Relaxed structures: MnGeCl4

One point defect at a time was put into MnGeCl4: Cu interstitial; H interstitial. The perfect cell has 36 atoms. Its lattice was held, and the atoms relaxed.

A neutral Cu interstitial in MnGeCl4 (C2/m), 36-atom cell, spin-polarized, relaxed in r2SCAN+rVV10:
37
Lattice="-4.6214 5.6264 -6.5083 4.6214 5.6264 6.5083 7.1719 -5.6264 -6.4738" pbc="T T T"
Cl 3.367 0 -10.463
Ge 1.7 1.859 -9.772
Cl 2.809 2.005 -7.463
Mn 1.627 0 -6.6
Mn 1.256 3.708 -6.465
Mn 7.05 -1.898 -6.43
Mn 7.05 1.898 -6.43
Mn 7.162 5.626 -6.446
Cl 5.492 0 -6.026
Cl 5.518 -3.812 -5.912
Cl 5.518 3.812 -5.912
Cl -0.203 5.626 -5.453
Cl -0.342 2.11 -5.412
Cl 2.437 0 -4.366
Cl 2.497 3.839 -4.299
Cl 2.497 7.414 -4.299
Cl 7.888 -1.983 -4.003
Cl 7.888 1.983 -4.003
Ge 6.321 3.767 -3.264
Ge 0.997 5.626 -3.342
Ge 6.075 0 -3.104
Ge 0.838 1.895 -3.147
Cl -0.803 3.661 -2.387
Cl -0.803 7.592 -2.387
Cl 4.624 -1.816 -2.119
Cl 4.624 1.816 -2.119
Cl 4.641 5.626 -1.907
Cl 7.305 0 -0.964
Cl 7.43 3.622 -0.955
Cl 1.557 1.869 -0.472
Cl 1.557 9.384 -0.472
Cl 1.553 5.626 -0.317
Mn 5.877 1.918 0.044
Cu 3.736 5.626 0.345
Cl 4.279 3.516 1.097
Ge 5.459 3.732 3.362
Cl 3.814 5.626 4.034

A neutral Cu interstitial in MnGeCl4 (C2/m), 36-atom cell, spin-polarized, relaxed in rVV10:
37
Lattice="-4.5562 5.7026 -6.5656 4.5562 5.7026 6.5656 7.1459 -5.7026 -6.5841" pbc="T T T"
Cl 3.603 0 -10.733
Ge 1.932 1.925 -9.863
Cl 2.932 2.054 -7.317
Mn 1.809 0 -6.603
Mn 1.266 3.815 -6.556
Mn 7.021 -1.929 -6.548
Mn 7.021 1.929 -6.548
Mn 7.121 5.703 -6.529
Cl 5.496 0 -5.888
Cl 5.512 -3.844 -5.771
Cl 5.512 3.844 -5.771
Cl -0.317 5.703 -5.773
Cl -0.417 2.132 -5.674
Cl 8.069 -1.899 -4.19
Cl 2.341 0 -4.247
Cl 8.069 1.899 -4.19
Cl 2.308 3.878 -4.195
Cl 2.308 7.527 -4.195
Ge 0.638 5.703 -3.383
Ge 6.489 3.777 -3.297
Ge 6.329 0 -3.248
Ge 0.646 1.913 -3.185
Cl 4.742 -1.922 -2.317
Cl 4.742 1.922 -2.317
Cl -1.041 3.725 -2.323
Cl -1.041 7.68 -2.323
Cl 4.852 5.703 -2.118
Cl 7.365 0 -0.816
Cl 7.488 3.649 -0.751
Cl 1.519 1.902 -0.663
Cl 1.519 9.503 -0.663
Cl 1.515 5.703 -0.648
Mn 5.822 1.887 0.009
Cu 3.745 5.703 0.139
Cl 4.14 3.571 0.891
Ge 5.202 3.789 3.38
Cl 3.53 5.703 4.224

A neutral H interstitial in MnGeCl4 (C2/m), 36-atom cell, spin-polarized, relaxed in r2SCAN+rVV10:
37
Lattice="-4.6214 5.6264 -6.5083 4.6214 5.6264 6.5083 7.1719 -5.6264 -6.4738" pbc="T T T"
Cl 3.923 0 -10.8
Ge 2.432 1.863 -9.744
Cl 5.778 -1.874 -8.364
Cl 5.778 1.874 -8.364
Cl 2.901 1.921 -6.689
Mn 1.401 0 -6.547
Cl -0.349 1.882 -6.363
Mn 1.306 3.774 -6.4
Cl -0.343 5.626 -6.145
Cl 5.892 0 -5.43
Cl 5.844 -3.773 -5.321
Cl 5.844 3.773 -5.321
Cl 8.559 -1.959 -4.493
Cl 8.559 1.959 -4.493
Cl 1.552 0 -3.973
Cl 1.8 3.824 -3.987
Cl 1.8 7.428 -3.987
Ge -0.498 1.508 -3.803
Ge 0.262 5.626 -3.322
Ge 7.054 3.764 -3.236
Ge 6.877 0 -3.081
Cl 5.3 -1.77 -2.48
Cl 5.3 1.77 -2.48
Cl 5.384 5.626 -2.503
Cl 10.386 0 -1.786
Cl 1.446 5.626 -1.06
Cl 1.43 1.907 -0.964
Cl 1.43 9.346 -0.964
Cl 7.506 0 -0.334
Cl 7.523 3.706 -0.18
Mn 0.268 0 -0.062
Mn 0.06 3.708 -0.087
Mn 0.06 7.545 -0.087
Mn 5.927 1.852 0.108
Cl 4.272 3.744 0.146
H 3.505 5.626 2.061
Ge 4.123 4.118 2.705

A neutral H interstitial in MnGeCl4 (C2/m), 36-atom cell, spin-polarized, relaxed in rVV10:
37
Lattice="-4.5562 5.7026 -6.5656 4.5562 5.7026 6.5656 7.1459 -5.7026 -6.5841" pbc="T T T"
Cl 3.93 0 -10.973
Ge 2.339 1.913 -9.844
Cl 2.928 1.941 -6.905
Mn 1.421 0 -6.63
Mn 1.346 3.829 -6.472
Cl -0.324 1.938 -6.386
Cl -0.307 5.703 -6.172
Cl 5.78 0 -5.583
Cl 5.747 -3.796 -5.485
Cl 5.747 3.796 -5.485
Cl 8.482 -1.929 -4.502
Cl 8.482 1.929 -4.502
Cl 1.717 0 -4.069
Cl 1.904 3.813 -4.073
Cl 1.904 7.592 -4.073
Ge -0.392 1.553 -3.797
Ge 6.895 3.79 -3.278
Ge 0.331 5.703 -3.34
Ge 6.786 0 -3.226
Cl 5.171 -1.853 -2.527
Cl 5.171 1.853 -2.527
Cl 5.213 5.703 -2.53
Cl -1.337 3.846 -2.003
Cl -1.337 7.559 -2.003
Cl 10.348 0 -1.789
Cl 1.496 5.703 -1.005
Cl 1.452 1.915 -0.934
Cl 1.452 9.49 -0.934
Cl 7.456 0 -0.422
Cl 7.485 3.761 -0.339
Mn 0.05 3.752 -0.094
Mn 0.05 7.653 -0.094
Mn 0.271 0 -0.014
Mn 5.902 1.874 0.093
Cl 4.232 3.765 0.18
H 3.539 5.703 2.14
Ge 4.164 4.149 2.768
